Relaxed structures: Pt3Al

In Pt3Al, one Pt atom in 24 (site 1 of 2) was replaced by Ni, Pd or Au. All runs used one cell of 32 atoms, in which the atoms and the lattice relaxed.

Pt3Al (I4/mcm), relaxed in r2SCAN+rVV10:
{"group": "I4/mcm", "cell": {"a": 5.452, "c": 7.861}, "sites": [["Al", "4b", 0, 0.5, 0.25], ["Pt", "4a", 0, 0, 0.25], ["Pt", "8h", 0.2112, 0.2888, 0]]}

Ni substituting for Pt (site 1 of 2) in Pt3Al (I4/mcm), 1 in 24, relaxed in r2SCAN:
{"group": "I422", "cell": {"a": 7.743, "c": 15.604}, "sites": [["Al", "8g", 0.2495, 0.2495, 0], ["Al", "8j", 0.2481, 0.2519, 0.75], ["Ni", "2a", 0, 0, 0], ["Pt", "2b", 0, 0, 0.5], ["Pt", "4c", 0, 0.5, 0], ["Pt", "4d", 0, 0.5, 0.25], ["Pt", "4e", 0, 0, 0.2487], ["Pt", "16k", 0.0337, 0.2469, 0.8782], ["Pt", "16k", 0.0347, 0.2504, 0.3745]]}

Ni substituting for Pt (site 1 of 2) in Pt3Al (I4/mcm), 1 in 24, relaxed in PBEsol:
{"group": "I422", "cell": {"a": 7.718, "c": 15.497}, "sites": [["Al", "8g", 0.2487, 0.2487, 0], ["Al", "8j", 0.2487, 0.2513, 0.75], ["Ni", "2a", 0, 0, 0], ["Pt", "2b", 0, 0, 0.5], ["Pt", "4c", 0, 0.5, 0], ["Pt", "4d", 0, 0.5, 0.25], ["Pt", "4e", 0, 0, 0.2488], ["Pt", "16k", 0.0261, 0.2471, 0.878], ["Pt", "16k", 0.0269, 0.2504, 0.3747]]}

Ni substituting for Pt (site 1 of 2) in Pt3Al (I4/mcm), 1 in 24, relaxed in r2SCAN+rVV10:
{"group": "I422", "cell": {"a": 7.72, "c": 15.539}, "sites": [["Al", "8g", 0.2493, 0.2493, 0], ["Al", "8j", 0.2483, 0.2517, 0.75], ["Ni", "2a", 0, 0, 0], ["Pt", "2b", 0, 0, 0.5], ["Pt", "4c", 0, 0.5, 0], ["Pt", "4d", 0, 0.5, 0.25], ["Pt", "4e", 0, 0, 0.2487], ["Pt", "16k", 0.0315, 0.2469, 0.8782], ["Pt", "16k", 0.0324, 0.2504, 0.3746]]}

Pd substituting for Pt (site 1 of 2) in Pt3Al (I4/mcm), 1 in 24, relaxed in r2SCAN:
{"group": "I422", "cell": {"a": 7.729, "c": 15.798}, "sites": [["Al", "8g", 0.2497, 0.2497, 0.5], ["Al", "8j", 0.2499, 0.2501, 0.75], ["Pd", "2a", 0, 0, 0], ["Pt", "2b", 0, 0, 0.5], ["Pt", "4c", 0, 0.5, 0], ["Pt", "4d", 0, 0.5, 0.25], ["Pt", "4e", 0, 0, 0.2497], ["Pt", "16k", 0.0415, 0.2501, 0.3749], ["Pt", "16k", 0.0418, 0.2495, 0.8751]]}

Pd substituting for Pt (site 1 of 2) in Pt3Al (I4/mcm), 1 in 24, relaxed in PBEsol:
{"group": "I422", "cell": {"a": 7.712, "c": 15.651}, "sites": [["Al", "8g", 0.2498, 0.2498, 0], ["Al", "8j", 0.2499, 0.2501, 0.75], ["Pd", "2a", 0, 0, 0], ["Pt", "2b", 0, 0, 0.5], ["Pt", "4c", 0, 0.5, 0], ["Pt", "4d", 0, 0.5, 0.25], ["Pt", "4e", 0, 0, 0.2498], ["Pt", "16k", 0.0329, 0.2501, 0.3749], ["Pt", "16k", 0.033, 0.2496, 0.8751]]}

Pd substituting for Pt (site 1 of 2) in Pt3Al (I4/mcm), 1 in 24, relaxed in r2SCAN+rVV10:
{"group": "I422", "cell": {"a": 7.708, "c": 15.729}, "sites": [["Al", "8g", 0.2498, 0.2498, 0.5], ["Al", "8j", 0.2499, 0.2501, 0.75], ["Pd", "2a", 0, 0, 0], ["Pt", "2b", 0, 0, 0.5], ["Pt", "4c", 0, 0.5, 0], ["Pt", "4d", 0, 0.5, 0.25], ["Pt", "4e", 0, 0, 0.2498], ["Pt", "16k", 0.0395, 0.2501, 0.3749], ["Pt", "16k", 0.0398, 0.2495, 0.8751]]}

Au substituting for Pt (site 1 of 2) in Pt3Al (I4/mcm), 1 in 24, relaxed in r2SCAN:
{"group": "I422", "cell": {"a": 7.756, "c": 15.773}, "sites": [["Al", "8g", 0.2449, 0.2449, 0.5], ["Al", "8j", 0.2493, 0.2507, 0.25], ["Au", "2a", 0, 0, 0], ["Pt", "2b", 0, 0, 0.5], ["Pt", "4c", 0, 0.5, 0], ["Pt", "4d", 0, 0.5, 0.25], ["Pt", "4e", 0, 0, 0.2497], ["Pt", "16k", 0.0402, 0.2503, 0.3747], ["Pt", "16k", 0.0426, 0.2503, 0.8746]]}

Au substituting for Pt (site 1 of 2) in Pt3Al (I4/mcm), 1 in 24, relaxed in PBEsol:
{"group": "I422", "cell": {"a": 7.737, "c": 15.643}, "sites": [["Al", "8g", 0.2454, 0.2454, 0.5], ["Al", "8j", 0.2494, 0.2506, 0.25], ["Au", "2a", 0, 0, 0], ["Pt", "2b", 0, 0, 0.5], ["Pt", "4c", 0, 0.5, 0], ["Pt", "4d", 0, 0.5, 0.25], ["Pt", "4e", 0, 0, 0.2499], ["Pt", "16k", 0.0317, 0.2502, 0.3747], ["Pt", "16k", 0.0334, 0.2504, 0.8745]]}

Au substituting for Pt (site 1 of 2) in Pt3Al (I4/mcm), 1 in 24, relaxed in r2SCAN+rVV10:
{"group": "I422", "cell": {"a": 7.733, "c": 15.711}, "sites": [["Al", "8g", 0.2451, 0.2451, 0.5], ["Al", "8j", 0.2494, 0.2506, 0.25], ["Au", "2a", 0, 0, 0], ["Pt", "2b", 0, 0, 0.5], ["Pt", "4c", 0, 0.5, 0], ["Pt", "4d", 0, 0.5, 0.25], ["Pt", "4e", 0, 0, 0.2498], ["Pt", "16k", 0.0383, 0.2502, 0.3747], ["Pt", "16k", 0.0404, 0.2504, 0.8746]]}
